Crystal record: BaGaF5 (C2/c)

This crystal was modelled from SrGaF5 (C2/c) by replacing Sr by Ba.

Method
HSE06: hybrid DFT (VASP), gave the structure
r2SCAN: meta-GGA DFT (VASP), relaxed for itself
SevenNet-l3i5: machine-learned potential, relaxed for itself

Computing times, on virtual CPUs of a shared Intel Xeon server
Method | k-points | One run
HSE06 (VASP) | 3×3×2 | 7.5 min on 16 CPUs
r2SCAN (VASP) | 5×5×4 | 3.4 min on 12 CPUs
M06-SX (VASP) | 3×3×2 | 4.3 min on 12 CPUs
HSE06+BSE (VASP) | 4×4×3 | 15 min on 16 CPUs
SevenNet-l3i5 | n/a | under 1 s on 1 CPU
One run is the wall time to compute the 14-atom cell from scratch, at fixed geometry with those k-points, plus any analysis of its bands, orbitals and charges, which differs between methods. Semilocal runs correct the energies, forces and stresses of HSE06 (VASP) for a coarse k-mesh, and a single run's time leaves them out. The time of a method with +BSE in its name includes its semilocal bands and screening, but not the run whose gap it borrows.

The HSE06 k-mesh is coarse, which can put its gap about 0.05 eV off.

Structure
The crystal is monoclinic (C2/c). Its primitive cell in extended XYZ format, in Å:
14
Lattice="4.7889 -3.5088 0.024 4.7889 3.5088 0.024 -3.3228 0 7.3089" pbc="T T T"
F 3.958 -3.13 1.851
F 2.297 3.13 5.506
F 1.644 -1.625 7.131
F 4.611 1.625 0.226
F 2.95 -1.625 3.88
F 3.305 1.625 3.477
F 0.002 0.093 4.423
F 6.253 -0.093 2.934
F 4.592 0.093 6.589
F 1.663 -0.093 0.768
Ga 0 0 0
Ga -1.661 0 3.654
Ba 3.958 -0.32 1.851
Ba 2.297 0.32 5.506

Ba has 7 F at 2.55 to 2.81 Å; Ga has 6 F at 1.83 to 2.04 Å.

Stability
At 0 K, SevenNet-l3i5 finds no imaginary vibration in a supercell of 56 atoms.

Properties
Property | HSE06 | r2SCAN | SevenNet-l3i5
Band gap (eV) | 8.24 | 6.80 | n/a
Formation energy (eV/atom) | −3.349 | −3.456 | −3.214
Volume per atom (Å³) | 17.58 | 17.42 | 17.83
Bulk modulus (GPa) | n/a | n/a | 27
Harmonic-mean electron mass (m_e) | n/a | 0.575 | n/a

In HSE06 the gap is direct; the valence edge is mainly F p. GLLB-SC in the program GPAW has no result, as it didn't converge within the allowed steps. TASK in the program GPAW has no result, as it didn't converge within the allowed steps. Excitons were added by the Bethe-Salpeter equation (HSE06+BSE, in VASP), on PBEsol bands moved rigidly to the gap of HSE06. In tests, such excitons' binding energies lay up to 35% above those of published calculations. The ions are held still. In a polar crystal their screening weakens the real binding, at times severalfold if it is well under 1 eV. The equation's k-mesh and limited bands can put its refractive index 5% off, or 10% near the absorption edge. HSE06's gap is often 1 to 3 eV too narrow in a wide-gap crystal, and about 1 eV in a thin film, which puts the excitons too low by as much, and an index up to 15% too high. In HSE06+BSE, the lowest direct exciton's binding energy is 2.12 eV, the lowest bright exciton's energy is 6.46 eV and the mean refractive index at 589 nm is 1.49. The binding energy counts from the smallest direct gap, and that exciton is dark or weak.